Relaxed structures: TiTaMnIr

In TiTaMnIr, every Ir atom was replaced by Ni or Pt. Each began in the structure of TiTaMnIr, and the atoms and the lattice relaxed within its symmetry.

TiTaMnIr (F-43m), spin-polarized, relaxed in r2SCAN (our DFT code):
{"group": "F-43m", "cell": {"a": 6.187}, "sites": [["Ir", "4d", 0.25, 0.25, 0.75], ["Mn", "4c", 0.25, 0.25, 0.25], ["Ta", "4b", 0, 0, 0.5], ["Ti", "4a", 0, 0, 0]]}

TiTaMnIr (F-43m), spin-polarized, relaxed in AM05 (VASP):
{"group": "F-43m", "cell": {"a": 6.118}, "sites": [["Ir", "4d", 0.25, 0.25, 0.75], ["Mn", "4c", 0.25, 0.25, 0.25], ["Ta", "4b", 0, 0, 0.5], ["Ti", "4a", 0, 0, 0]]}

TiTaMnIr (F-43m), spin-polarized, relaxed in rMS-RPBEl (VASP):
{"group": "F-43m", "cell": {"a": 6.159}, "sites": [["Ir", "4d", 0.25, 0.25, 0.75], ["Mn", "4c", 0.25, 0.25, 0.25], ["Ta", "4b", 0, 0, 0.5], ["Ti", "4a", 0, 0, 0]]}

TiTaMnNi (F-43m), relaxed in PBEsol (our DFT code):
{"group": "F-43m", "cell": {"a": 5.991}, "sites": [["Mn", "4c", 0.25, 0.25, 0.25], ["Ni", "4d", 0.25, 0.25, 0.75], ["Ta", "4b", 0, 0, 0.5], ["Ti", "4a", 0, 0, 0]]}

TiTaMnNi (F-43m), relaxed in AM05 (VASP):
{"group": "F-43m", "cell": {"a": 5.985}, "sites": [["Mn", "4c", 0.25, 0.25, 0.25], ["Ni", "4d", 0.25, 0.25, 0.75], ["Ta", "4b", 0, 0, 0.5], ["Ti", "4a", 0, 0, 0]]}

TiTaMnNi (F-43m), relaxed in rMS-RPBEl (VASP):
{"group": "F-43m", "cell": {"a": 6.036}, "sites": [["Mn", "4c", 0.25, 0.25, 0.25], ["Ni", "4d", 0.25, 0.25, 0.75], ["Ta", "4b", 0, 0, 0.5], ["Ti", "4a", 0, 0, 0]]}

TiTaMnPt (F-43m), unstable to distortion according to a learned potential, relaxed in PBEsol (our DFT code):
{"group": "F-43m", "cell": {"a": 6.182}, "sites": [["Mn", "4c", 0.25, 0.25, 0.25], ["Pt", "4d", 0.25, 0.25, 0.75], ["Ta", "4b", 0, 0, 0.5], ["Ti", "4a", 0, 0, 0]]}

TiTaMnPt (F-43m), unstable to distortion according to a learned potential, relaxed in AM05 (VASP):
{"group": "F-43m", "cell": {"a": 6.172}, "sites": [["Mn", "4c", 0.25, 0.25, 0.25], ["Pt", "4d", 0.25, 0.25, 0.75], ["Ta", "4b", 0, 0, 0.5], ["Ti", "4a", 0, 0, 0]]}

TiTaMnPt (F-43m), unstable to distortion according to a learned potential, relaxed in rMS-RPBEl (VASP):
{"group": "F-43m", "cell": {"a": 6.215}, "sites": [["Mn", "4c", 0.25, 0.25, 0.25], ["Pt", "4d", 0.25, 0.25, 0.75], ["Ta", "4b", 0, 0, 0.5], ["Ti", "4a", 0, 0, 0]]}

TiTaMnPt (F-43m), unstable to distortion according to a learned potential, relaxed in HSE06 (our DFT code):
{"group": "F-43m", "cell": {"a": 6.215}, "sites": [["Mn", "4c", 0.25, 0.25, 0.25], ["Pt", "4d", 0.25, 0.25, 0.75], ["Ta", "4b", 0, 0, 0.5], ["Ti", "4a", 0, 0, 0]]}

TiTaMnNi (F-43m), held on the lattice of TiTaMnIr, spin-polarized, relaxed in r2SCAN (our DFT code):
{"group": "F-43m", "cell": {"a": 6.161}, "sites": [["Mn", "4c", 0.25, 0.25, 0.25], ["Ni", "4d", 0.25, 0.25, 0.75], ["Ta", "4b", 0, 0, 0.5], ["Ti", "4a", 0, 0, 0]]}

TiTaMnNi (F-43m), held on the lattice of TiTaMnIr, spin-polarized, relaxed in PBEsol (our DFT code):
{"group": "F-43m", "cell": {"a": 6.126}, "sites": [["Mn", "4c", 0.25, 0.25, 0.25], ["Ni", "4d", 0.25, 0.25, 0.75], ["Ta", "4b", 0, 0, 0.5], ["Ti", "4a", 0, 0, 0]]}

TiTaMnNi (F-43m), held on the lattice of TiTaMnIr, spin-polarized, relaxed in AM05 (VASP):
{"group": "F-43m", "cell": {"a": 6.118}, "sites": [["Mn", "4c", 0.25, 0.25, 0.25], ["Ni", "4d", 0.25, 0.25, 0.75], ["Ta", "4b", 0, 0, 0.5], ["Ti", "4a", 0, 0, 0]]}

TiTaMnNi (F-43m), held on the lattice of TiTaMnIr, spin-polarized, relaxed in rMS-RPBEl (VASP):
{"group": "F-43m", "cell": {"a": 6.159}, "sites": [["Mn", "4c", 0.25, 0.25, 0.25], ["Ni", "4d", 0.25, 0.25, 0.75], ["Ta", "4b", 0, 0, 0.5], ["Ti", "4a", 0, 0, 0]]}

TiTaMnNi (F-43m), held on the lattice of TiTaMnIr, spin-polarized, relaxed in HSE06 (our DFT code):
{"group": "F-43m", "cell": {"a": 6.152}, "sites": [["Mn", "4c", 0.25, 0.25, 0.25], ["Ni", "4d", 0.25, 0.25, 0.75], ["Ta", "4b", 0, 0, 0.5], ["Ti", "4a", 0, 0, 0]]}
